Relaxed structures: Ba3CaTe4

The amount of Se in Ba3CaTe4 was varied, by putting it in place of one Te atom (next to 4 Ba and 2 Ca) in cells of 48, 32 and 16 atoms. In each cell the atoms and the lattice relaxed.

Ba3CaTe4 (P2/c), relaxed in HSE12s+SOC:
{"group": "P2/c", "cell": {"a": 8.44, "b": 9.756, "c": 8.435, "beta": 109.5}, "sites": [["Ba", "2e", 0, 0.1229, 0.25], ["Ba", "2e", 0, 0.3719, 0.75], ["Ba", "2f", 0.5, 0.3726, 0.25], ["Ca", "2f", 0.5, 0.1216, 0.75], ["Te", "4g", 0.2569, 0.3658, 0.5097], ["Te", "4g", 0.2681, 0.1159, 0.9979]]}

Se substituting for Te (next to 4 Ba and 2 Ca) in Ba3CaTe4 (P2/c), 4.17% Se, relaxed in HSE06:
48
Lattice="-2.8187 9.7274 7.9248 -8.4163 -9.7269 0.0095 5.6119 -9.7387 7.9337" pbc="T T T"
Ba -4.898 -6.094 2.005
Ba -0.702 -3.605 1.996
Ba -0.699 1.199 1.981
Te -3.52 -3.523 3.922
Te -3.664 -8.605 3.986
Te 0.733 -6.182 4.037
Te 0.859 -1.114 3.968
Te -3.663 1.13 3.994
Te -7.684 -6.177 4.068
Ba -2.117 -10.938 5.933
Ba -2.113 -6.117 5.942
Ba 2.103 -3.642 5.937
Ca 2.1 -8.556 5.951
Ca -6.403 -8.55 6.025
Ba -6.309 -3.615 5.956
Ba -2.051 -1.118 6.017
Ca -6.32 1.186 5.953
Ba -2.076 3.568 5.993
Te -0.547 -8.614 7.914
Te -4.96 -6.19 7.851
Te 3.472 -6.183 7.851
Te -8.968 1.13 7.919
Se -0.557 1.125 7.909
Te -4.942 3.558 7.859
Te -0.674 -13.294 8.015
Te -5.096 -10.855 7.951
Te 3.347 -10.861 7.952
Te -9.093 -3.564 8.02
Te -0.674 -3.553 8.012
Te -5.067 -1.121 7.952
Ba -7.77 -6.198 9.847
Ca 0.648 -1.112 9.833
Ba -3.519 -13.358 9.929
Ca 0.705 -10.922 9.927
Ba -3.508 -8.545 9.914
Ba 0.702 -6.108 9.923
Ba -3.527 -3.636 9.912
Ca -7.716 -1.179 9.927
Ba -3.461 1.191 9.876
Te -6.376 -3.599 11.793
Te 2.074 -3.58 11.828
Te -1.948 -10.862 11.887
Te -6.491 -8.62 11.903
Te -1.952 -1.135 11.862
Te -2.082 -6.183 11.975
Ba -4.921 -10.942 13.882
Ba -4.928 -6.121 13.872
Ba -0.703 -3.636 13.873

Se substituting for Te (next to 4 Ba and 2 Ca) in Ba3CaTe4 (P2/c), 4.17% Se, relaxed in PBEsol:
48
Lattice="-2.7791 9.5894 7.814 -8.2968 -9.589 0.0101 5.5311 -9.6003 7.8216" pbc="T T T"
Ba -4.827 -6.002 1.979
Ba -0.691 -3.555 1.968
Ba -0.689 1.184 1.953
Te -3.614 -8.483 3.928
Te -3.472 -3.468 3.87
Te 0.848 -1.097 3.913
Te -3.612 1.113 3.935
Te -7.572 -6.088 4.011
Te 0.725 -6.094 3.982
Ba -2.089 -10.788 5.848
Ca -6.311 -8.425 5.94
Ca 2.069 -8.431 5.866
Ba -2.082 -6.029 5.86
Ba -6.22 -3.565 5.873
Ba 2.072 -3.591 5.854
Ba -2.022 -1.101 5.934
Ca -6.231 1.174 5.87
Ba -2.046 3.518 5.91
Te -4.893 -6.101 7.741
Te 3.418 -6.096 7.74
Te -4.877 3.509 7.749
Te -5.023 -10.702 7.837
Te 3.298 -10.706 7.837
Te -0.541 -8.495 7.804
Te -4.998 -1.104 7.839
Te -8.839 1.116 7.813
Se -0.552 1.11 7.8
Te -0.661 -13.105 7.902
Te -8.961 -3.512 7.909
Te -0.662 -3.504 7.9
Ba -7.662 -6.112 9.708
Ca 0.64 -1.103 9.699
Ba -3.41 1.175 9.735
Ba -3.469 -13.169 9.789
Ca 0.693 -10.77 9.787
Ba -3.46 -8.423 9.775
Ba 0.69 -6.023 9.782
Ba -3.477 -3.587 9.772
Ca -7.609 -1.167 9.787
Te -6.294 -3.553 11.623
Te -1.921 -10.707 11.723
Te -6.399 -8.498 11.736
Te 2.037 -3.525 11.658
Te -1.927 -1.119 11.7
Te -2.049 -6.096 11.808
Ba -4.851 -10.786 13.69
Ba -4.859 -6.033 13.678
Ba -0.695 -3.585 13.679

Se substituting for Te (next to 4 Ba and 2 Ca) in Ba3CaTe4 (P2/c), 4.17% Se, relaxed in r2SCAN:
48
Lattice="-2.8249 9.749 7.9408 -8.4364 -9.7486 0.009 5.6256 -9.7603 7.9501" pbc="T T T"
Ba -4.91 -6.107 2.009
Ba -0.703 -3.614 2
Ba -0.701 1.202 1.985
Te -3.53 -3.528 3.928
Te -3.674 -8.626 3.992
Te 0.736 -6.198 4.047
Te 0.864 -1.114 3.976
Te -3.674 1.131 4.002
Te -7.701 -6.193 4.078
Ba -2.122 -10.963 5.945
Ba 2.108 -3.65 5.949
Ca -6.418 -8.57 6.038
Ca 2.105 -8.577 5.962
Ba -2.117 -6.129 5.954
Ba -6.324 -3.623 5.968
Ba -2.056 -1.12 6.029
Ca -6.335 1.188 5.965
Ba -2.079 3.575 6.007
Te -0.545 -8.635 7.93
Te -4.973 -6.207 7.865
Te 3.479 -6.199 7.865
Te -8.985 1.131 7.935
Se -0.553 1.125 7.926
Te -4.954 3.564 7.873
Te -0.673 -13.321 8.033
Te -5.112 -10.877 7.967
Te 3.352 -10.883 7.968
Te -9.113 -3.569 8.038
Te -0.674 -3.557 8.03
Te -5.082 -1.122 7.968
Ba -3.527 -13.388 9.949
Ca 0.707 -10.945 9.947
Ba -3.516 -8.564 9.934
Ba -7.788 -6.211 9.867
Ba 0.704 -6.121 9.943
Ba -3.535 -3.645 9.931
Ca -7.734 -1.18 9.947
Ca 0.65 -1.112 9.853
Ba -3.467 1.193 9.894
Te -6.393 -3.605 11.814
Te -1.949 -10.885 11.911
Te -6.509 -8.641 11.926
Te 2.079 -3.587 11.852
Te -1.953 -1.136 11.886
Te -2.085 -6.199 12.001
Ba -4.932 -10.965 13.91
Ba -4.939 -6.134 13.9
Ba -0.704 -3.644 13.901

Se substituting for Te (next to 4 Ba and 2 Ca) in Ba3CaTe4 (P2/c), 4.17% Se, relaxed in HSE12s+SOC:
48
Lattice="-2.8195 9.729 7.9269 -8.4185 -9.7286 0.0097 5.6138 -9.741 7.9366" pbc="T T T"
Ba -4.899 -6.095 2.006
Ba -0.702 -3.607 1.997
Ba -0.699 1.2 1.981
Te -3.521 -3.525 3.925
Te -3.661 -8.605 3.986
Te 0.732 -6.182 4.037
Te 0.857 -1.115 3.97
Te -3.661 1.131 3.995
Te -7.687 -6.176 4.068
Ba -2.117 -10.94 5.935
Ba -2.113 -6.118 5.944
Ba 2.104 -3.643 5.939
Ca -6.407 -8.551 6.029
Ca 2.101 -8.558 5.953
Ba -6.311 -3.616 5.958
Ba -2.052 -1.119 6.019
Ca -6.322 1.187 5.955
Ba -2.076 3.568 5.996
Te -0.55 -8.614 7.917
Te -4.961 -6.191 7.855
Te 3.474 -6.184 7.854
Te -8.973 1.132 7.921
Se -0.559 1.126 7.912
Te -4.943 3.56 7.862
Te -0.674 -13.298 8.017
Te -5.094 -10.859 7.954
Te 3.351 -10.865 7.954
Te -9.096 -3.565 8.023
Te -0.675 -3.554 8.014
Te -5.065 -1.123 7.954
Ca 0.648 -1.11 9.835
Ba -3.52 -13.361 9.933
Ca 0.706 -10.924 9.931
Ba -3.509 -8.547 9.918
Ba -7.772 -6.199 9.85
Ba 0.703 -6.109 9.926
Ba -3.528 -3.638 9.915
Ca -7.718 -1.18 9.93
Ba -3.461 1.191 9.878
Te -6.377 -3.602 11.798
Te 2.076 -3.584 11.834
Te -1.951 -10.866 11.891
Te -6.49 -8.621 11.906
Te -1.955 -1.136 11.866
Te -2.083 -6.183 11.978
Ba -4.922 -10.945 13.887
Ba -4.929 -6.122 13.877
Ba -0.702 -3.637 13.877

Se substituting for Te (next to 4 Ba and 2 Ca) in Ba3CaTe4 (P2/c), 6.25% Se, relaxed in HSE06:
32
Lattice="5.5998 -0.0101 7.9171 -0.0062 9.7208 -0.0079 -11.2247 0.0007 7.9269" pbc="T T T"
Ba -0.698 1.193 1.978
Ba -0.724 6.104 1.99
Te -3.536 6.153 3.89
Te -3.667 1.119 3.974
Te 0.726 3.539 4.05
Te 0.847 8.601 3.953
Ca -6.314 1.182 5.942
Ba -6.3 6.098 5.926
Ba 2.095 6.092 5.933
Ca 1.998 1.174 6.017
Ba -2.084 3.569 5.972
Ba -2.069 8.58 5.985
Te -4.942 3.545 7.842
Te 3.452 3.537 7.836
Te -8.961 1.123 7.906
Se -0.559 1.124 7.898
Te -5.07 8.598 7.93
Te 3.311 8.598 7.93
Te -9.097 6.168 8.001
Te -0.678 6.162 7.999
Ba 0.659 3.544 9.846
Ca 0.652 8.598 9.831
Ba -3.448 1.188 9.855
Ba -7.72 3.612 9.905
Ba -3.522 6.099 9.897
Ca -7.718 8.546 9.905
Te -6.358 6.161 11.801
Te -1.952 8.593 11.845
Te -6.478 1.118 11.896
Te -2.083 3.543 11.949
Ba -4.929 8.524 13.848
Ba -4.928 3.598 13.852

Se substituting for Te (next to 4 Ba and 2 Ca) in Ba3CaTe4 (P2/c), 6.25% Se, relaxed in PBEsol:
32
Lattice="5.5197 -0.0095 7.8059 -0.0058 9.5835 -0.0076 -11.066 0.0006 7.8169" pbc="T T T"
Ba -0.688 1.177 1.95
Ba -0.712 6.016 1.961
Te -3.491 6.068 3.834
Te -3.616 1.102 3.917
Te 0.837 8.48 3.898
Te 0.72 3.49 3.992
Ba -6.213 6.011 5.845
Ba 2.065 6.005 5.85
Ca -6.225 1.169 5.859
Ca 1.972 1.162 5.93
Ba -2.054 3.518 5.89
Ba -2.04 8.458 5.902
Te -4.878 3.496 7.732
Te 3.401 3.488 7.726
Te -8.834 1.107 7.798
Se -0.554 1.108 7.79
Te -5.001 8.476 7.818
Te 3.266 8.476 7.816
Te -8.964 6.081 7.89
Te -0.665 6.075 7.887
Ba -3.398 1.172 9.716
Ba 0.647 3.494 9.708
Ca 0.642 8.473 9.694
Ba -7.611 3.563 9.767
Ba -3.472 6.012 9.759
Ca -7.61 8.42 9.766
Te -6.273 6.074 11.636
Te -6.389 1.102 11.729
Te -1.926 8.472 11.684
Te -2.051 3.494 11.784
Ba -4.858 3.55 13.659
Ba -4.86 8.402 13.655

Se substituting for Te (next to 4 Ba and 2 Ca) in Ba3CaTe4 (P2/c), 6.25% Se, relaxed in r2SCAN:
32
Lattice="5.6134 -0.01 7.9333 -0.0062 9.7423 -0.008 -11.2507 0.0006 7.9422" pbc="T T T"
Ba -0.7 1.196 1.982
Ba -0.726 6.116 1.994
Te -3.545 6.168 3.897
Te -3.679 1.12 3.981
Te 0.852 8.622 3.961
Te 0.73 3.544 4.06
Ba -6.315 6.111 5.938
Ba 2.1 6.105 5.945
Ca -6.328 1.183 5.953
Ca 2.003 1.176 6.029
Ba -2.088 3.576 5.985
Ba -2.074 8.599 5.997
Te 3.459 3.542 7.849
Te -8.979 1.124 7.921
Se -0.555 1.124 7.914
Te -4.955 3.55 7.855
Te -5.085 8.618 7.945
Te 3.315 8.619 7.946
Te -9.117 6.184 8.018
Te -0.677 6.179 8.017
Ba -3.454 1.19 9.874
Ba -7.738 3.62 9.925
Ba 0.66 3.552 9.866
Ba -3.529 6.112 9.916
Ca -7.736 8.566 9.924
Ca 0.653 8.619 9.85
Te -6.374 6.177 11.822
Te -6.494 1.119 11.918
Te -1.953 8.614 11.869
Te -2.086 3.548 11.975
Ba -4.939 3.607 13.879
Ba -4.94 8.543 13.875

Se substituting for Te (next to 4 Ba and 2 Ca) in Ba3CaTe4 (P2/c), 6.25% Se, relaxed in HSE12s+SOC:
32
Lattice="5.6013 -0.01 7.9192 -0.0063 9.7228 -0.0079 -11.2271 0.0008 7.9287" pbc="T T T"
Ba -0.698 1.194 1.978
Ba -0.725 6.104 1.991
Te -3.536 6.153 3.893
Te -3.665 1.121 3.974
Te 0.844 8.602 3.955
Te 0.726 3.541 4.05
Ca -6.315 1.182 5.943
Ba -6.301 6.099 5.927
Ba 2.095 6.092 5.934
Ca 1.997 1.175 6.02
Ba -2.084 3.57 5.974
Ba -2.07 8.581 5.986
Te -4.942 3.547 7.845
Te 3.453 3.539 7.839
Te -8.965 1.125 7.908
Se -0.561 1.124 7.901
Te -5.068 8.598 7.931
Te 3.314 8.598 7.931
Te -9.099 6.168 8.002
Te -0.678 6.163 8
Ba 0.659 3.546 9.849
Ca 0.651 8.602 9.831
Ba -3.448 1.188 9.857
Ba -7.721 3.613 9.908
Ba -3.522 6.1 9.899
Ca -7.72 8.548 9.907
Te -6.359 6.161 11.805
Te -1.955 8.594 11.848
Te -6.476 1.12 11.898
Te -2.084 3.545 11.951
Ba -4.929 3.6 13.855
Ba -4.93 8.526 13.851

Se substituting for Te (next to 4 Ba and 2 Ca) in Ba3CaTe4 (P2/c), 12.5% Se, relaxed in HSE06:
16
Lattice="-2.8094 -0.0097 7.893 8.3846 -0.011 -0.0115 -0.0127 9.6896 -0.0164" pbc="T T T"
Te 6.108 8.575 -0.008
Te 2.121 6.148 0.071
Ba -0.628 1.187 1.922
Ba 3.46 3.527 1.914
Ca 3.455 8.578 1.899
Ba 7.655 6.071 1.965
Te 4.729 1.102 3.945
Te 4.851 6.122 3.859
Te 0.844 8.575 3.916
Te 0.722 3.522 4.023
Ba -2.088 3.546 5.938
Ba 2.098 6.066 5.889
Ba -2.074 8.553 5.946
Ca 1.989 1.165 5.988
Te 3.439 3.512 7.798
Se -0.564 1.113 7.865

Se substituting for Te (next to 4 Ba and 2 Ca) in Ba3CaTe4 (P2/c), 12.5% Se, relaxed in PBEsol:
16
Lattice="-2.7706 -0.0094 7.7831 8.2662 -0.0103 -0.0123 -0.0119 9.5541 -0.0157" pbc="T T T"
Te 6.022 8.455 -0.01
Te 2.096 6.061 0.071
Ba -0.617 1.172 1.893
Ba 3.41 3.478 1.886
Ba 7.549 5.986 1.936
Ca 3.405 8.455 1.871
Te 4.777 6.039 3.803
Te 4.66 1.087 3.889
Te 0.833 8.455 3.865
Te 0.715 3.474 3.967
Ba 2.066 5.98 5.809
Ca 1.961 1.153 5.904
Ba -2.058 3.496 5.857
Ba -2.045 8.432 5.865
Te 3.387 3.465 7.689
Se -0.558 1.098 7.757

Se substituting for Te (next to 4 Ba and 2 Ca) in Ba3CaTe4 (P2/c), 12.5% Se, relaxed in r2SCAN:
16
Lattice="-2.8155 -0.0098 7.9082 8.4038 -0.0108 -0.0112 -0.0125 9.7104 -0.0165" pbc="T T T"
Te 6.118 8.596 -0.008
Te 2.127 6.164 0.074
Ba -0.628 1.19 1.924
Ba 3.468 3.535 1.918
Ca 3.463 8.599 1.902
Ba 7.673 6.084 1.969
Te 4.861 6.137 3.866
Te 0.849 8.595 3.924
Te 4.739 1.103 3.951
Te 0.725 3.526 4.033
Ba 2.102 6.078 5.901
Ca 1.993 1.166 6
Ba -2.092 3.553 5.951
Ba -2.079 8.572 5.958
Te 3.445 3.516 7.811
Se -0.56 1.113 7.88

Se substituting for Te (next to 4 Ba and 2 Ca) in Ba3CaTe4 (P2/c), 12.5% Se, relaxed in HSE12s+SOC:
16
Lattice="-2.8097 -0.0096 7.8945 8.3864 -0.011 -0.0112 -0.0128 9.6908 -0.0163" pbc="T T T"
Te 6.111 8.575 -0.008
Te 2.121 6.147 0.071
Ba -0.627 1.188 1.921
Ba 3.461 3.528 1.915
Ca 3.454 8.582 1.898
Ba 7.657 6.071 1.966
Te 4.734 1.104 3.945
Te 4.853 6.121 3.862
Te 0.842 8.575 3.917
Te 0.722 3.523 4.023
Ba -2.088 3.546 5.939
Ba 2.098 6.066 5.891
Ba -2.075 8.554 5.947
Ca 1.987 1.165 5.992
Te 3.44 3.513 7.801
Se -0.565 1.114 7.867
